Cs4Fe3NiF12 (Im-3m)

The starting structure is that of K4MgCu3F12 (Im-3m), with Mg replaced by Ni, Cu replaced by Fe, and K replaced by Cs.

Method
VASP relaxed the atoms and the lattice in PBE+U, with PBE PAW potentials (F, Fe_pv, Ni_pv, Cs_sv), a 520 eV cutoff, Gaussian smearing of 0.05 eV, U = 5.3 eV on Fe d, U = 6.2 eV on Ni d and 4×4×4 k-points along the computed cell's own vectors. r2SCAN was run once at that geometry, with no U, from the same starting spins. The spins are collinear and spin–orbit coupling is left out, so no moment has an orbital part. An atom's moment is the part within a sphere round it, so the atoms' moments needn't add up to the cell's. In a test, such moments on V to Ni lay typically 0.2 to 0.4 μB from measured ordered moments. In a test, a search of spin orders like the one below ended with antiparallel spins for three in four known antiferromagnets, and with parallel ones for seven in eight ferromagnets.

Computing times, on virtual CPUs of a shared Intel Xeon server
Method | k-points | Work | Runs | Total CPU time
PBE+U (VASP) | 4×4×4 | 1 cell of 20 atoms, relaxed | 6 | 5.4 h
r2SCAN (VASP) | 4×4×4 | 1 cell of 20 atoms, fixed geometry | 1 | 5.1 h
A total includes any relaxation, mostly from another method's geometry, and further runs for band edges, spin states, other properties or references, whose cells and meshes can differ.

The PBE+U formation energy is against the pure elements, each relaxed by the same method but with no U on Fe or Ni. It includes the fitted corrections of Wang et al. (2021) that the Materials Project uses: −0.462 eV for each F, −2.256 eV for each Fe and −2.541 eV for each Ni. In a test on known compounds, such values lay typically 0.05 eV per atom from measured enthalpies, and over 0.18 in one case of ten. It doesn't show whether the crystal is stable against other compounds.

Results
Net spin moment of the 20-atom cell: PBE+U gives 10.00 μB, r2SCAN gives 10.00 μB
Formation energy: PBE+U gives −2.702 eV/atom
Volume: PBE+U gives 16.04 Å³ per atom

In PBE+U the state given has antiparallel spins that don't cancel, and a gap at the computed k-points. Its spins started with sizes of 5 μB on Fe and 3 μB on Ni. The crystal was first relaxed from a start with parallel spins, and two other patterns of signs were then tried at that geometry. The lower lay 12 meV per atom of Fe or Ni below the first state, so it was relaxed in its turn and is the one given. The first had parallel spins, with a net moment of 14.00 μB for this cell. An order that wasn't tried may lie lower. The relaxation kept the symmetry of the atoms and their starting spins. Any distortions of under 0.02 Å were then averaged out.

Structure
The crystal is cubic (Im-3m). Its 20-atom cell in JSON:
{"lattice_angstrom": [[-4.3124, 4.3124, 4.3124], [4.3124, -4.3124, 4.3124], [4.3124, 4.3124, -4.3124]], "species": ["F", "F", "F", "F", "F", "F", "F", "F", "F", "F", "F", "F", "Fe", "Fe", "Fe", "Ni", "Cs", "Cs", "Cs", "Cs"], "fractional": [[0.25, 0.5, 0.75], [0.2467, 0.2467, 0.0], [0.0, 0.7533, 0.7533], [0.0, 0.2467, 0.2467], [0.2467, 0.0, 0.2467], [0.7533, 0.7533, 0.0], [0.7533, 0.0, 0.7533], [0.75, 0.5, 0.25], [0.5, 0.75, 0.25], [0.5, 0.25, 0.75], [0.75, 0.25, 0.5], [0.25, 0.75, 0.5], [0.5, 0.5, 0.0], [0.0, 0.5, 0.5], [0.5, 0.0, 0.5], [0.0, 0.0, 0.0], [0.5, 0.5, 0.5], [0.0, 0.5, 0.0], [0.5, 0.0, 0.0], [0.0, 0.0, 0.5]]}

Spin moments in μB, in the same order of atoms:
PBE+U: 0.03 0.00 0.00 0.00 0.00 0.00 0.00 0.03 0.03 0.03 0.03 0.03 3.79 3.79 3.79 −1.84 0.00 0.00 0.00 0.00
r2SCAN: 0.05 0.00 0.00 0.00 0.00 0.00 0.00 0.05 0.05 0.05 0.05 0.05 3.71 3.71 3.71 −1.74 0.00 0.00 0.00 0.00